Computed properties of Rh2AlGa (P-3m1)

This crystal was built from RhAl (Pm-3m) by making a 3 + 3 superlattice of Al and Ga (111) planes.

r2SCAN: meta-GGA DFT (VASP), gave the structure
PET-MAD-S 1.6: machine-learned potential, relaxed for itself

Computing times, on virtual CPUs of a shared Intel Xeon server
Method | k-points | One run
r2SCAN (VASP) | 10×10×4 | not given
PET-MAD-S 1.6 | n/a | under 1 s on 1 CPU
PBEsol+DMFT (w2dynamics) | 10×10×4 | 14 min on 8 CPUs
One run is the wall time to compute the 12-atom cell from scratch, at fixed geometry with those k-points, plus any analysis of its bands, orbitals and charges, which differs between methods. DMFT's k-points and times are for primitive cells, which can have fewer atoms, and one run covers its bands and all the iterations of its loop.

The density of states is a broadened average over interpolated bands, and can be 20% or more from the value at the Fermi level itself.

The crystal is trigonal (P-3m1). Its primitive cell in extended XYZ format, in Å:
12
Lattice="2.1126 -3.6591 0 -2.1126 -3.6591 0 0 0 -10.3788" pbc="T T T"
Ga 0 -4.879 -9.541
Ga 0 0 -7.784
Ga 0 -2.439 -6.028
Al 0 -4.879 -4.305
Al 0 0 -2.595
Al 0 -2.439 -0.885
Rh 0 0 -0.025
Rh 0 0 -5.165
Rh 0 -2.439 -3.447
Rh 0 -2.439 -8.661
Rh 0 -4.879 -1.743
Rh 0 -4.879 -6.907

Property | Method and value
Formation energy (eV/atom) | r2SCAN gives −0.948, PET-MAD-S 1.6 gives −0.956
Volume per atom (Å³) | r2SCAN gives 13.37, PET-MAD-S 1.6 gives 13.35
Bulk modulus (GPa) | PET-MAD-S 1.6 gives 181
Density of states within 0.4 eV of E_F (states/eV per atom) | r2SCAN gives 0.38

It has no band gap in r2SCAN, and the states at the Fermi level are mainly Rh d. Dynamical mean-field theory (PBEsol+DMFT in w2dynamics; U = 4.5 eV and J = 0.67 eV on Rh d) describes the paramagnet at 600 K. Such results depend on U and J. The paramagnet is a Fermi liquid. It has a mass enhancement of 1.1 and no large unscreened d moment.

At 0 K, PET-MAD-S 1.6 finds no imaginary vibration in a supercell of 48 atoms.